Relaxed structures: InGaAsSb

Films of InGaAsSb with (11-20) faces were cut to different thicknesses. Each has the bulk's composition, and bare surfaces. Indices refer to the conventional cell of the ordered crystal (R3m). The in-plane lattice was held at the bulk's, and all atoms relaxed.

The (11-20) surface of InGaAsSb (R3m), 4.3 Å film, relaxed in LDA (VASP):
8
Lattice="7.4726 0.0008 0 -2.4385 6.9788 0 0 0 15.1343" pbc="T T F"
Sb 5.949 0.942 6.005
As 1.165 4.567 6.487
In -0.982 3.339 7.318
Ga 1.459 6.857 7.252
In -2.201 6.828 7.817
Ga 2.678 3.367 7.882
As 2.384 1.077 8.648
Sb 4.729 4.431 9.129
